Crystal record: SrSc2O4 (C2/m)

This crystal was built from SrBi2O4 (C2/m) by replacing Bi by Sc.

Our DFT code relaxed the cell in r2SCAN+D3(BJ), with our DFT code's soft PAW datasets, plane waves to 500 eV, Gaussian smearing of 0.02 eV. That geometry also served for the hybrid HSE06+D3(BJ) (VASP). A copy was also relaxed with rVV10 (our DFT code).

Computing times, on virtual CPUs of a shared AMD EPYC server
Method | k-points | One run
r2SCAN+D3(BJ) (our DFT code) | 5×4×5 | 66 s on 1 CPU
rVV10 (our DFT code) | 5×4×5 | 42 s on 1 CPU
r2SCAN (VASP) | 5×4×5 | not given
mTASK (VASP) | 5×4×5 | not given
HISS+SOC (our DFT code) | 3×2×3 | 4.4 min on 2 CPUs
HSE06+D3(BJ) (VASP) | 3×2×3 | not given
HSE06+BSE (VASP) | 5×4×5 | not given
One run is the wall time to compute the 14-atom cell from scratch, at fixed geometry with those k-points, plus any analysis of its bands, orbitals and charges, which differs between methods. The time of a method with +BSE in its name includes its semilocal bands and screening, but not the run whose gap it borrows.

An atom moved by 1.2 Å as the cell relaxed, so its bonds may not be those that it was built with. The cell's proportions changed by 32% as it relaxed.

data_SrSc2O4
_symmetry_space_group_name_H-M 'C2/m'
_symmetry_Int_Tables_number 12
_cell_length_a 19.9
_cell_length_b 3.459
_cell_length_c 5.665
_cell_angle_alpha 90
_cell_angle_beta 90.29
_cell_angle_gamma 90
loop_
_atom_site_label
_atom_site_fract_x
_atom_site_fract_y
_atom_site_fract_z
O1 0.1 0 0.0702
O2 0.2069 0 0.7682
O3 0.374 0 0.5478
O4 0.461 0 0.214
Sr1 0.2104 0 0.2526
Sc1 0.1094 0 0.7048
Sc2 0.5599 0 0.1698

At 0 K, r2SCAN+D3(BJ) finds no imaginary vibration at the zone centre, though rVV10 finds almost no stiffness against one strain.

Property | Method and value
Band gap (eV) | r2SCAN+D3(BJ) gives 3.68, HSE06+D3(BJ) gives 4.81, rVV10 gives 3.12
Formation energy (eV/atom) | r2SCAN+D3(BJ) gives −3.488, rVV10 gives −3.379
Volume per atom (Å³) | r2SCAN+D3(BJ) gives 13.93, rVV10 gives 14.41
Harmonic-mean electron mass (m_e) | r2SCAN+D3(BJ) gives 1.866

In r2SCAN+D3(BJ) the gap is indirect; the valence edge is mainly O p; the conduction edge is mainly Sc d. Excitons were added by the Bethe-Salpeter equation (HSE06+BSE, in VASP), on r2SCAN bands moved rigidly to the gap of HSE06+D3(BJ). In tests, such excitons' binding energies lay 10 to 90% above those of published calculations. The ions are held still. In a polar crystal their screening weakens the real binding, at times severalfold if it is well under 1 eV. The equation's k-mesh and limited bands can put its refractive index 5% off, or 10% near the absorption edge. HSE06's gap is often 1 to 3 eV too narrow in a wide-gap crystal, and about 1 eV in a thin film, which puts the excitons too low by as much, and an index up to 15% too high. In HSE06+BSE, the lowest direct exciton's binding energy is 1.02 eV, the lowest bright exciton's energy is 4.34 eV and the mean refractive index at 589 nm is 2.01. The binding energy counts from the smallest direct gap, and that exciton is dark or weak.